Relaxed structures: Pt2NiCu9

Films of Pt2NiCu9 with (0001) faces were cut to different thicknesses. Each has the bulk's composition, and bare surfaces. Indices refer to the conventional cell of the ordered crystal (P-3m1). On the cubic axes of the simpler crystal in which Ni and Pt aren't told apart, (0001) is of the type {111}. The in-plane lattice was held at the bulk's, and all atoms relaxed.

Pt2NiCu9 (P-3m1), relaxed in r2SCAN+rVV10:
{"group": "P-3m1", "cell": {"a": 5.135, "c": 6.273}, "sites": [["Cu", "3e", 0, 0.5, 0], ["Cu", "6i", 0.164, 0.3279, 0.3262], ["Ni", "1a", 0, 0, 0], ["Pt", "2d", "1/3", "2/3", 0.6645]]}

The (0001) surface of Pt2NiCu9 (P-3m1), 6.3 Å film, relaxed in r2SCAN:
12
Lattice="5.1563 0 0 -2.5782 4.4655 0 0 0 17.2025" pbc="T T F"
Pt 0 2.977 6.533
Cu 1.283 0.741 6.561
Cu 3.873 0.741 6.561
Cu 2.578 2.984 6.561
Ni 0 0 8.601
Cu 2.578 0 8.601
Cu -1.289 2.233 8.601
Cu 1.289 2.233 8.601
Cu 0 1.481 10.641
Cu -1.295 3.725 10.641
Cu 1.295 3.725 10.641
Pt 2.578 1.488 10.669

The (0001) surface of Pt2NiCu9 (P-3m1), 6.3 Å film, relaxed in PBEsol:
12
Lattice="5.1347 0 0 -2.5674 4.4468 0 0 0 17.2025" pbc="T T F"
Pt 0 2.965 6.541
Cu 1.278 0.738 6.565
Cu 3.856 0.738 6.565
Cu 2.567 2.971 6.565
Ni 0 0 8.601
Cu 2.567 0 8.601
Cu -1.284 2.223 8.601
Cu 1.284 2.223 8.601
Cu 0 1.476 10.637
Cu -1.289 3.709 10.637
Cu 1.289 3.709 10.637
Pt 2.567 1.482 10.662

The (0001) surface of Pt2NiCu9 (P-3m1), 6.3 Å film, relaxed in r2SCAN+rVV10:
12
Lattice="5.1351 0 0 -2.5676 4.4471 0 0 0 17.2025" pbc="T T F"
Pt 0 2.965 6.536
Cu 1.278 0.738 6.565
Cu 3.857 0.738 6.565
Cu 2.568 2.971 6.565
Ni 0 0 8.601
Cu 2.568 0 8.601
Cu -1.284 2.224 8.601
Cu 1.284 2.224 8.601
Cu 0 1.476 10.637
Cu -1.289 3.709 10.637
Cu 1.289 3.709 10.637
Pt 2.568 1.482 10.666

The (0001) surface of Pt2NiCu9 (P-3m1), 12.5 Å film, relaxed in r2SCAN:
24
Lattice="5.1563 0 0 -2.5782 4.4655 0 0 0 23.4694" pbc="T T F"
Pt 0 2.977 6.518
Cu 1.283 0.741 6.554
Cu 3.874 0.741 6.554
Cu 2.578 2.984 6.554
Ni 0 0 8.588
Cu 2.578 0.005 8.594
Cu 1.293 2.23 8.594
Cu 3.863 2.23 8.594
Cu 0 1.463 10.641
Cu -1.311 3.734 10.641
Cu 1.311 3.734 10.641
Pt 2.578 1.488 10.698
Cu 1.267 0.732 12.828
Cu 3.889 0.732 12.828
Pt 0 2.977 12.771
Cu 2.578 3.002 12.828
Ni 0 0 14.881
Cu -1.285 2.235 14.876
Cu 1.285 2.235 14.876
Cu 0 4.461 14.876
Cu 0 1.481 16.916
Cu -1.296 3.725 16.916
Cu 1.296 3.725 16.916
Pt 2.578 1.488 16.952

The (0001) surface of Pt2NiCu9 (P-3m1), 12.5 Å film, relaxed in PBEsol:
24
Lattice="5.1347 0 0 -2.5674 4.4468 0 0 0 23.4694" pbc="T T F"
Pt 0 2.965 6.538
Cu 1.278 0.738 6.571
Cu 3.856 0.738 6.571
Cu 2.567 2.971 6.571
Ni 0 0 8.599
Cu 2.567 0.005 8.607
Cu 1.288 2.221 8.607
Cu 3.847 2.221 8.607
Cu 0 1.458 10.647
Cu -1.305 3.718 10.647
Cu 1.305 3.718 10.647
Pt 2.567 1.482 10.705
Cu 1.263 0.729 12.822
Cu 3.872 0.729 12.822
Pt 0 2.965 12.765
Cu 2.567 2.989 12.822
Ni 0 0 14.87
Cu -1.28 2.226 14.862
Cu 1.28 2.226 14.862
Cu 0 4.442 14.862
Cu 0 1.476 16.899
Pt 2.567 1.482 16.931
Cu -1.289 3.709 16.899
Cu 1.289 3.709 16.899

The (0001) surface of Pt2NiCu9 (P-3m1), 12.5 Å film, relaxed in r2SCAN+rVV10:
24
Lattice="5.1351 0 0 -2.5676 4.4471 0 0 0 23.4694" pbc="T T F"
Pt 0 2.965 6.532
Cu 1.278 0.738 6.569
Cu 3.857 0.738 6.569
Cu 2.568 2.971 6.569
Ni 0 0 8.599
Cu 2.568 0.004 8.605
Cu 1.287 2.221 8.605
Cu 3.848 2.221 8.605
Cu 0 1.457 10.645
Cu -1.306 3.719 10.645
Cu 1.306 3.719 10.645
Pt 2.568 1.482 10.704
Cu 1.262 0.728 12.825
Cu 3.873 0.728 12.825
Pt 0 2.965 12.765
Cu 2.568 2.99 12.825
Ni 0 0 14.871
Cu -1.28 2.226 14.864
Cu 1.28 2.226 14.864
Cu 0 4.443 14.864
Cu 0 1.476 16.9
Pt 2.568 1.482 16.937
Cu -1.289 3.709 16.9
Cu 1.289 3.709 16.9

The (0001) surface of Pt2NiCu9 (P-3m1), 18.8 Å film, relaxed in r2SCAN:
36
Lattice="5.1563 0 0 -2.5782 4.4655 0 0 0 29.7363" pbc="T T F"
Cu 1.282 0.74 6.532
Cu 3.874 0.74 6.532
Pt 0 2.977 6.497
Cu 2.578 2.985 6.532
Ni 0 0 8.566
Cu 2.578 0.003 8.573
Cu 1.292 2.231 8.573
Cu 3.864 2.231 8.573
Cu 0 1.462 10.623
Cu -1.312 3.734 10.623
Cu 1.312 3.734 10.623
Pt 2.578 1.488 10.675
Cu 1.269 0.733 12.812
Cu 3.887 0.733 12.812
Pt 0 2.977 12.755
Cu 2.578 3 12.812
Ni 0 0 14.868
Cu 2.578 0 14.868
Cu -1.289 2.233 14.868
Cu 1.289 2.233 14.868
Cu 0 1.465 16.924
Cu -1.309 3.733 16.924
Cu 1.309 3.733 16.924
Pt 2.578 1.488 16.982
Cu 1.267 0.731 19.113
Cu 3.89 0.731 19.113
Pt 0 2.977 19.061
Cu 2.578 3.003 19.113
Ni 0 0 21.17
Cu -1.286 2.234 21.163
Cu 1.286 2.234 21.163
Cu 0 4.462 21.163
Cu 0 1.481 23.205
Pt 2.578 1.488 23.24
Cu -1.296 3.725 23.205
Cu 1.296 3.725 23.205

The (0001) surface of Pt2NiCu9 (P-3m1), 18.8 Å film, relaxed in PBEsol:
36
Lattice="5.1347 0 0 -2.5674 4.4468 0 0 0 29.7363" pbc="T T F"
Pt 0 2.965 6.533
Cu 1.278 0.738 6.564
Cu 3.856 0.738 6.564
Cu 2.567 2.971 6.564
Ni 0 0 8.593
Cu 2.567 0.004 8.602
Cu 1.287 2.222 8.602
Cu 3.848 2.222 8.602
Cu 0 1.457 10.644
Cu -1.305 3.718 10.644
Cu 1.305 3.718 10.644
Pt 2.567 1.482 10.696
Cu 1.264 0.73 12.82
Cu 3.87 0.73 12.82
Pt 0 2.965 12.763
Cu 2.567 2.987 12.82
Ni 0 0 14.868
Cu 2.567 0 14.868
Cu -1.284 2.223 14.868
Cu 1.284 2.223 14.868
Cu 0 1.46 16.917
Cu -1.303 3.717 16.917
Cu 1.303 3.717 16.917
Pt 2.567 1.482 16.974
Pt 0 2.965 19.04
Cu 1.262 0.729 19.093
Cu 3.873 0.729 19.093
Cu 2.567 2.989 19.093
Ni 0 0 21.144
Cu -1.281 2.225 21.135
Cu 1.281 2.225 21.135
Cu 0 4.443 21.135
Cu 0 1.476 23.173
Pt 2.567 1.482 23.204
Cu -1.289 3.709 23.173
Cu 1.289 3.709 23.173

The (0001) surface of Pt2NiCu9 (P-3m1), 18.8 Å film, relaxed in r2SCAN+rVV10:
36
Lattice="5.1351 0 0 -2.5676 4.4471 0 0 0 29.7363" pbc="T T F"
Pt 0 2.965 6.525
Cu 1.278 0.738 6.561
Cu 3.857 0.738 6.561
Cu 2.568 2.971 6.561
Ni 0 0 8.59
Cu 2.568 0.003 8.599
Cu 1.287 2.222 8.599
Cu 3.849 2.222 8.599
Cu 0 1.456 10.64
Cu -1.307 3.719 10.64
Cu 1.307 3.719 10.64
Pt 2.568 1.482 10.695
Cu 1.264 0.73 12.821
Cu 3.872 0.73 12.821
Pt 0 2.965 12.761
Cu 2.568 2.988 12.821
Ni 0 0 14.868
Cu 2.568 0 14.868
Cu -1.284 2.224 14.868
Cu 1.284 2.224 14.868
Cu 0 1.459 16.915
Cu -1.304 3.718 16.915
Cu 1.304 3.718 16.915
Pt 2.568 1.482 16.975
Pt 0 2.965 19.041
Cu 1.261 0.728 19.096
Cu 3.874 0.728 19.096
Cu 2.568 2.991 19.096
Ni 0 0 21.146
Cu -1.281 2.225 21.138
Cu 1.281 2.225 21.138
Cu 0 4.444 21.138
Cu 0 1.476 23.175
Pt 2.568 1.482 23.211
Cu -1.289 3.709 23.175
Cu 1.289 3.709 23.175
